Relaxed structures: NbVN2

Films of NbVN2 with (100) faces were cut to different thicknesses. Each has the bulk's composition, and bare surfaces. Indices refer to the conventional cell of the ordered crystal (Imm2). On the hexagonal axes of the simpler crystal in which V and Nb aren't told apart, (100) is of the type {11-20}. The in-plane lattice was held at the bulk's, and all atoms relaxed.

NbVN2 (Imm2), relaxed in PBEsol (VASP):
{"group": "Imm2", "cell": {"a": 2.846, "b": 5.49, "c": 4.903}, "sites": [["N", "4d", 0, 0.2547, 0.6679], ["Nb", "2b", 0, 0.5, 0.3338], ["V", "2a", 0, 0, 0.3305]]}

The (100) surface of NbVN2 (Imm2), 4.3 Å film, relaxed in PBEsol (VASP):
12
Lattice="5.4902 0 0 0 4.9032 0 0 0 15.8458" pbc="T T F"
Nb 0 4.122 6.522
N 1.344 0.724 6.621
N 4.146 0.724 6.621
V 2.745 4.281 6.746
V 0 1.557 7.923
Nb 2.745 1.663 7.923
N 1.336 3.249 7.923
N 4.154 3.249 7.923
V 2.745 4.281 9.099
N 1.344 0.724 9.225
N 4.146 0.724 9.225
Nb 0 4.122 9.324

The (100) surface of NbVN2 (Imm2), 5.7 Å film, spin-polarized, relaxed in PBEsol (VASP):
16
Lattice="5.4902 0 0 0 4.9032 0 0 0 17.2686" pbc="T T F"
Nb 0 4.153 6.533
N 1.361 0.709 6.636
N 4.13 0.709 6.636
V 2.745 4.244 6.712
V 0 1.606 7.909
Nb 2.745 1.652 7.889
N 1.371 3.27 7.902
N 4.119 3.27 7.902
N 1.374 0.819 9.366
N 4.116 0.819 9.366
Nb 0 4.103 9.379
V 2.745 4.058 9.359
V 0 1.792 10.557
N 1.385 3.16 10.633
N 4.106 3.16 10.633
Nb 2.745 1.702 10.736

The (100) surface of NbVN2 (Imm2), 7.1 Å film, spin-polarized, relaxed in PBEsol (VASP):
20
Lattice="5.4902 0 0 0 4.9032 0 0 0 18.6915" pbc="T T F"
Nb 0 4.141 6.52
N 1.356 0.703 6.642
N 4.134 0.703 6.642
V 2.745 4.24 6.703
V 0 1.599 7.92
Nb 2.745 1.662 7.888
N 1.368 3.266 7.915
N 4.122 3.266 7.915
N 1.352 0.846 9.346
N 4.138 0.846 9.346
Nb 0 4.086 9.346
V 2.745 4.095 9.346
V 0 1.599 10.771
Nb 2.745 1.662 10.803
N 1.368 3.266 10.776
N 4.122 3.266 10.776
N 1.356 0.703 12.05
N 4.134 0.703 12.05
V 2.745 4.24 11.989
Nb 0 4.141 12.171

The (100) surface of NbVN2 (Imm2), 8.5 Å film, spin-polarized, relaxed in PBEsol (VASP):
24
Lattice="5.4902 0 0 0 4.9032 0 0 0 20.1144" pbc="T T F"
Nb 0 4.135 6.522
N 1.354 0.699 6.637
N 4.136 0.699 6.637
V 2.745 4.237 6.708
V 0 1.599 7.92
Nb 2.745 1.657 7.878
N 1.371 3.263 7.921
N 4.119 3.263 7.921
N 1.352 0.84 9.348
N 4.139 0.84 9.348
Nb 0 4.095 9.351
V 2.745 4.091 9.361
V 0 1.64 10.753
Nb 2.745 1.643 10.764
N 1.394 3.292 10.766
N 4.097 3.292 10.766
N 1.374 0.811 12.193
N 4.116 0.811 12.193
Nb 0 4.109 12.237
V 2.745 4.05 12.195
V 0 1.785 13.406
N 1.391 3.151 13.477
N 4.099 3.151 13.477
Nb 2.745 1.684 13.592
